La2ZrTiSiGe (P222)

This crystal was derived from LaZrSi (P4/nmm) by replacing 50% of the Zr by Ti in an ordered pattern, then making a 2 + 2 superlattice of Si and Ge (110) planes.

Method
Structure relaxed by r2SCAN in the program VASP. Also run on that structure: BEEF-vdW (VASP). Relaxed separately: PBEsol (VASP) and the machine-learned potential MACE-MPA-0.

Computing times, on virtual CPUs of a shared Intel Xeon server
Method | k-points | One run
r2SCAN (VASP) | 5×4×3 | not given
PBEsol (VASP) | 5×4×3 | not given
BEEF-vdW (VASP) | 5×4×3 | not given
MACE-MPA-0 | n/a | under 1 s on 1 CPU
PBEsol+DMFT (w2dynamics) | 6×4×4 | 31 min on 16 CPUs
One run is the wall time to compute the 24-atom cell from scratch, at fixed geometry with those k-points, plus any analysis of its bands, orbitals and charges, which differs between methods. DMFT's k-points and times are for primitive cells, which can have fewer atoms, and one run covers its bands and all the iterations of its loop.

BEEF-vdW is a GGA with nonlocal correlation for dispersion forces, fitted with surface chemistry in mind. The density of states is a broadened average over interpolated bands, and can be 20% or more from the value at the Fermi level itself. The k-mesh alone can make changes of about 3% in the density of states, so its trend here is hardly resolved.

Structure
The crystal is orthorhombic, P222 (No. 16), with a = 6.023 Å, b = 8.037 Å, c = 12.001 Å. Its sites are Ge 4u (0.250, 0.228, 0.6250); Si 4u (0.251, 0.220, 0.1249); Ti 2q (0, 0, 0.2487), 1b (1/2, 0, 0), 1f (1/2, 0, 1/2); Zr 2r (1/2, 0, 0.2495), 1a (0, 0, 0), 1d (0, 0, 1/2); La 4u (0.250, 0.352, 0.3730), 4u (0.250, 0.648, 0.1232).

Properties
Method | Formation energy (eV/atom) | Volume per atom (Å³) | Bulk modulus (GPa) | Density of states within 0.4 eV of E_F (states/eV per atom)
r2SCAN | −0.668 | 24.21 | n/a | 1.12
PBEsol | −0.631 | 23.13 | n/a | 1.20
MACE-MPA-0 | −0.624 | 23.70 | 56 | n/a
BEEF-vdW | n/a | n/a | n/a | 1.27

It has no band gap in r2SCAN. Dynamical mean-field theory (PBEsol+DMFT in w2dynamics; U = 3.7 eV and J = 0.57 eV on Ti d; no 4f states) describes the paramagnet at 600 K. Such results depend on U and J. The paramagnet is a Fermi liquid. It has a mass enhancement of 1.1 and no large unscreened d moment.

Stability
At 0 K, MACE-MPA-0 finds no imaginary vibration in a supercell of 48 atoms.